Mg3AuZn8 (R3m)

The starting structure is a calculated one from the Alexandria database (agm006001012).

Structure relaxed by r2SCAN in our DFT code. Relaxed separately: PBEsol (our DFT code) and the machine-learned potential PET-OMAD-S.

Computing times, on virtual CPUs of a shared AMD EPYC server
Method | k-points | One run
r2SCAN (our DFT code) | 8×8×8 | 2.3 min on 1 CPU
r2SCAN (VASP) | 8×8×8 | not given
PBEsol (our DFT code) | 8×8×8 | 93 s on 1 CPU
TM (VASP) | 8×8×8 | not given
r2SCAN+SOC (our DFT code) | 8×8×8 | 1.7 min on 4 CPUs
HISS (our DFT code) | 8×8×8 | 76 s on 16 CPUs
HSE06 (our DFT code) | 8×8×8 | 70 s on 16 CPUs
PET-OMAD-S | n/a | under 1 s on 1 CPU
One run is the wall time to compute the 12-atom cell from scratch, at fixed geometry with those k-points, plus any analysis of its bands, orbitals and charges, which differs between methods.

The density of states is a broadened average over interpolated bands, and can be 20% or more from the value at the Fermi level itself.

Property | r2SCAN | PBEsol | PET-OMAD-S
Formation energy (eV/atom) | −0.151 | −0.145 | −0.166
Bulk modulus (GPa) | n/a | 85 | 82
Density of states within 0.4 eV of E_F (states/eV per atom) | 0.23 | 0.25 | n/a
Shear modulus (GPa) | n/a | 41 | 39

At 0 K, PBEsol finds no imaginary vibration at the zone centre.

The crystal is trigonal (R3m). Its primitive cell in extended XYZ format, in Å:
12
Lattice="-5.0999 0 0 2.5499 -4.4166 0 2.5499 1.4722 8.3156" pbc="T T T"
Mg 0 -2.944 8.301
Mg 0 -2.944 5.158
Mg -2.55 -1.472 4.016
Zn 0 -2.944 0.456
Zn 0 0 4.615
Zn 1.276 -0.737 6.702
Zn -1.276 -0.737 6.702
Zn 2.55 -2.943 6.702
Zn 1.275 -3.68 2.532
Zn -1.275 -3.68 2.532
Zn 0 -1.473 2.532
Au -2.55 -1.472 0.968